Orthorhombic Hg2Cd2STe3 from first principles

This crystal was built from Pb2Sn2STe3 (Pmmm; itself made from PbSnTe2 by substitution) by replacing Pb by Hg, then replacing Sn by Cd.

How was it computed?
We optimised the atoms and lattice with plane-wave r2SCAN in VASP, keeping the symmetry. We then ran the hybrid HSE06 (VASP) on the result. For comparison we relaxed it with PBEsol (GPAW) and the machine-learned potential MACE-MPA-0.

Computing times, on virtual CPUs of a shared Intel Xeon server
Method | k-points | One run
r2SCAN (VASP) | 10×7×5 | not given
r2SCAN (GPAW) | 10×7×5 | 6 min on 8 CPUs
PBEsol (GPAW) | 10×7×5 | 1.9 min on 6 CPUs
MS2 (VASP) | 10×7×5 | not given
HSE06 (VASP) | 8×6×4 | not given
HSE12s (VASP) | 5×4×3 | not given
MACE-MPA-0 | n/a | under 1 s on 1 CPU
One run is the wall time to compute the 8-atom cell from scratch, at fixed geometry with those k-points, plus any analysis of its bands, orbitals and charges, which differs between methods. HSE06 (VASP) takes its exact exchange from every second k-point along each axis.

A machine-learned potential finds that this structure, once disturbed, distorts and gains at least 128 meV per atom. The formation energy's elemental references include the S8 molecule. HSE06 tends to make a metal's bands too wide and its moments too large, so a GGA is often nearer to measurement. The density of states is a broadened average over interpolated bands, and can be 20% or more from the value at the Fermi level itself.

What does the calculation predict?
Method | Formation energy (eV/atom) | Volume per atom (Å³) | Density of states at E_F (states/eV per atom)
r2SCAN | −0.244 | 26.49 | 0.32
HSE06 | n/a | n/a | 0.20
PBEsol | −0.192 | 25.31 | 0.36
MACE-MPA-0 | −0.182 | 27.59 | n/a

It has no band gap in r2SCAN. It has none in HSE06 either. GAM in the program VASP disagrees on the formation energy, giving 0.023 eV/atom.

What is known of its stability?
At 0 K, MACE-MPA-0 finds it unstable, with imaginary vibration at the zone centre (down to 44i cm⁻¹).

Where are the atoms?
The crystal is orthorhombic (Pmmm). Its primitive cell in extended XYZ format, in Å:
8
Lattice="4.1458 0 0 0 6.0534 0 0 0 8.4435" pbc="T T T"
S 0 3.027 4.222
Cd 2.073 3.027 2.378
Cd 2.073 3.027 6.065
Te 0 3.027 0
Te 2.073 0 2.191
Te 2.073 0 6.253
Hg 0 0 0
Hg 0 0 4.222